Relaxed structures: Ru4CoNiAl6

One point defect at a time was put into Ru4CoNiAl6: Co-on-Al antisite (14-fold site); Al vacancy (8-fold site). The perfect cell has 36 atoms. Its lattice was held, and the atoms relaxed.

A neutral Co-on-Al antisite (14-fold site) in Ru4CoNiAl6 (Cmmm), 36-atom cell, spin-polarized, relaxed in PBEsol:
36
Lattice="-4.1153 0 5.9866 6.173 -6.1774 0 6.173 6.1774 0" pbc="T T T"
Ru 6.17 -2.009 0.005
Co 4.118 -0.006 0.002
Co 8.231 -0.005 0.002
Ru 2.054 2.009 0.008
Al 6.174 -4.128 1.488
Al 4.12 -2.055 1.49
Al 8.221 -2.047 1.498
Al 2.059 -0.004 1.473
Al 6.175 -0.001 1.479
Al 10.285 -0.006 1.481
Al 4.113 2.047 1.484
Al 8.232 2.047 1.488
Al 6.177 4.133 1.488
Ru 4.121 -4.169 2.992
Ru 2.061 -1.998 2.99
Ru 6.199 -2.013 3.019
Ni 0.001 -0.002 2.994
Ni 4.114 -0.004 2.989
Ni 8.23 -0.005 2.994
Ru 2.057 2.026 3.009
Ru 6.167 2.01 2.981
Ru 4.086 4.164 3.008
Al 2.057 -4.12 4.494
Al 0 -2.055 4.499
Al 4.115 -2.054 4.504
Al -2.074 -0.005 4.502
Al 2.059 0.005 4.516
Al 6.189 -0.004 4.499
Al -0.001 2.048 4.502
Al 4.117 2.047 4.498
Co 2.058 4.173 4.525
Ru -2.071 -2.02 5.968
Ru 6.188 -2.016 5.981
Ru 6.177 2.007 5.985
Ru 2.058 2.051 5.965
Co 2.056 6.137 5.953

A neutral Al vacancy (8-fold site) in Ru4CoNiAl6 (Cmmm), 36-atom cell, spin-polarized, relaxed in PBEsol:
35
Lattice="-4.1153 0 5.9866 6.173 -6.1774 0 6.173 6.1774 0" pbc="T T T"
Ru 10.291 -2.023 0.002
Ru 10.291 2.023 0.002
Al 6.179 -4.093 1.469
Al 8.226 -2.093 1.512
Al 4.114 -2.042 1.497
Al 2.069 0 1.458
Al 10.29 0 1.474
Al 4.114 2.042 1.497
Al 8.226 2.093 1.512
Al 6.179 4.093 1.469
Al 6.156 0 1.55
Ru 4.109 -4.169 2.985
Ru 6.184 -2.019 3.001
Ru 2.052 -1.923 3.035
Ni 0.008 0 2.988
Ni 4.095 0 3.035
Ni 8.237 0 3.005
Ru 2.052 1.923 3.035
Ru 6.184 2.019 3.001
Ru 4.109 4.169 2.985
Al 2.06 -4.097 4.505
Al -0.008 -2.03 4.486
Al 4.124 -2.043 4.485
Al -2.053 0 4.503
Al 6.172 0 4.514
Al -0.008 2.03 4.486
Al 4.124 2.043 4.485
Al 2.06 4.097 4.505
Ru 2.065 -1.884 5.94
Ru 2.065 1.884 5.94
Ru -2.062 -2.018 5.98
Co 0.049 0 5.95
Co 4.061 0 5.969
Co 8.23 0 5.98
Ru -2.062 2.018 5.98
